Tetragonal Sc4HfTaCo6 from first principles

Sc4HfTaCo6 was modelled from Sc2ZrCo3 (P4/mmm) by replacing 50% of the Zr by Ta in an ordered pattern, then replacing Zr by Hf.

Method
We optimised the atoms and lattice with plane-wave r2SCAN in our DFT code, keeping the symmetry. For comparison we relaxed it with the hybrid HSE06 (our DFT code), PBEsol (our DFT code) and the machine-learned potential SevenNet-0.

Computing times, on virtual CPUs of a shared AMD EPYC server
Method | k-points | One run
r2SCAN (our DFT code) | 8×8×8 | 2 min on 2 CPUs
PBEsol (our DFT code) | 8×8×8 | 1.7 min on 2 CPUs
r2SCAN (our DFT code, second run) | 8×8×8 | 2.8 min on 4 CPUs
HSE12s (our DFT code) | 8×8×8 | 2.3 min on 16 CPUs
HSE06 (our DFT code) | 8×8×8 | 1.8 min on 16 CPUs
SevenNet-0 | n/a | under 1 s on 1 CPU
PBEsol+DMFT (w2dynamics) | 8×8×8 | not given
One run is the wall time to compute the 12-atom cell from scratch, at fixed geometry with those k-points, plus any analysis of its bands, orbitals and charges, which differs between methods. DMFT's k-points and times are for primitive cells, which can have fewer atoms, and one run covers its bands and all the iterations of its loop.

r2SCAN tends to overstate a metal's moments. HSE06 tends to make a metal's bands too wide and its moments too large, so a GGA is often nearer to measurement. The density of states is a broadened average over interpolated bands, and can be 20% or more from the value at the Fermi level itself. The spins were started parallel, and another order may lie lower.

Properties
Property | r2SCAN | HSE06 | PBEsol | SevenNet-0
Formation energy (eV/atom) | −0.354 | −0.492 | −0.347 | −0.396
Spin moment per atom (μB) | 0.29 | 0.27 | 0.20 | n/a
Volume per atom (Å³) | 15.44 | 16.09 | 14.68 | 15.16
Bulk modulus (GPa) | 126 | n/a | 139 | 130
Density of states within 0.4 eV of E_F (states/eV per atom) | 0.39 | 0.32 | 0.74 | n/a
Shear modulus (GPa) | 76 | n/a | 62 | 26

It has no band gap in r2SCAN. It has none in HSE12s or HSE06 either. r2SCAN-L in the program VASP has no result, as it failed a test of convergence. Dynamical mean-field theory (PBEsol+DMFT in w2dynamics; U = 7.3 eV and J = 0.88 eV on Co d) describes the paramagnet at 600 K. Such results depend on U and J. The paramagnet is a Fermi liquid. It has a mass enhancement of 1.6 and no large unscreened d moment.

Stability
At 0 K, SevenNet-0 finds it unstable, with imaginary vibration in a supercell of 48 atoms (down to 33i cm⁻¹).

Structure
The crystal is tetragonal (I4/mmm). Its primitive cell in extended XYZ format, in Å:
12
Lattice="-3.1291 3.1291 0 -3.1291 -3.1291 0 3.1291 0 9.4625" pbc="T T T"
Sc 0 0 3.158
Sc -3.129 0 3.175
Sc 0 0 6.288
Sc -3.129 0 6.304
Co -1.565 -1.565 4.731
Co -1.565 1.565 4.731
Co -1.565 -1.565 1.449
Co -1.565 1.565 1.449
Co -1.565 -1.565 8.013
Co -1.565 1.565 8.013
Ta 0 0 0
Hf -3.129 0 0